Relaxed structures: GaAl3O6

One point defect at a time was put into GaAl3O6: Al vacancy (site 2 of 3); Ga-on-Al antisite (site 2 of 3). The perfect cell has 40 atoms. Its lattice was held, and the atoms relaxed.

A neutral Ga-on-Al antisite (site 2 of 3) in GaAl3O6 (R3), 40-atom cell, relaxed in PBEsol (VASP):
{"group": "R3", "cell": {"a": 9.665, "c": 13.121}, "sites": [["Al", "3a", 0, 0, 0.3526], ["Al", "3a", 0, 0, 0.8493], ["Al", "9b", 0.0001, 0.5002, 0.1477], ["Al", "9b", 0.0023, 0.5006, 0.3526], ["Al", "9b", 0.1674, 0.3352, 0.1825], ["Ga", "3a", 0, 0, 0.1426], ["Ga", "3a", 0, 0, 0.6419], ["Ga", "9b", 0.1663, 0.8326, 0.9746], ["O", "9b", 0.0015, 0.8459, 0.7528], ["O", "9b", 0.003, 0.3458, 0.7537], ["O", "9b", 0.008, 0.6535, 0.2496], ["O", "9b", 0.0097, 0.1572, 0.2523], ["O", "9b", 0.0108, 0.8248, 0.0848], ["O", "9b", 0.0136, 0.1871, 0.5836], ["O", "9b", 0.1695, 0.6787, 0.0865], ["O", "9b", 0.1746, 0.4871, 0.584]]}
